Crystal record: TiNiSi4 (F222)

The starting structure is that of TiSi2 (Fddd), with 1/2 of the Ti replaced by Ni in one ordered arrangement.

We optimised the atoms and lattice with plane-wave PBEsol in VASP, keeping the symmetry. For comparison we relaxed it with the machine-learned potential PET-OMat-S.

Computing times, on virtual CPUs of a shared server
Method | k-points | One run
PBEsol (VASP) | 11×11×11 | 4.3 min on 2 CPUs
PET-OMat-S | n/a | under 1 s on 1 CPU
One run is the wall time to compute the 6-atom cell from scratch, at fixed geometry with those k-points, plus any analysis of its bands, orbitals and charges, which differs between methods.

A machine-learned potential finds that this structure, once disturbed, distorts and gains at least 39 meV per atom. The density of states is a broadened average over interpolated bands, and can be 20% or more from the value at the Fermi level itself. The properties listed below are for a state with no moment on Ni.

Formation energy (eV/atom): PBEsol gives −0.300, PET-OMat-S gives −0.214
Volume per atom (Å³): PBEsol gives 13.01, PET-OMat-S gives 13.33
Bulk modulus (GPa): PET-OMat-S gives 134
Density of states at E_F (states/eV per atom): PBEsol gives 0.56

It has no band gap in PBEsol, and the states at the Fermi level are mainly Ni d, Ti d and Si p.

At 0 K, PET-OMat-S finds it unstable, with imaginary vibration in a supercell of 48 atoms (down to 34i cm⁻¹).

The crystal is orthorhombic (F222). Its primitive cell in JSON:
{"lattice_angstrom": [[0.0, 3.936, 4.2676], [2.3237, 0.0, 4.2676], [2.3237, 3.936, 0.0]], "species": ["Si", "Si", "Si", "Si", "Ti", "Ni"], "fractional": [[0.8339, 0.1661, 0.8339], [0.1661, 0.8339, 0.1661], [0.0791, 0.4209, 0.0791], [0.4209, 0.0791, 0.4209], [0.5, 0.5, 0.5], [0.75, 0.75, 0.75]]}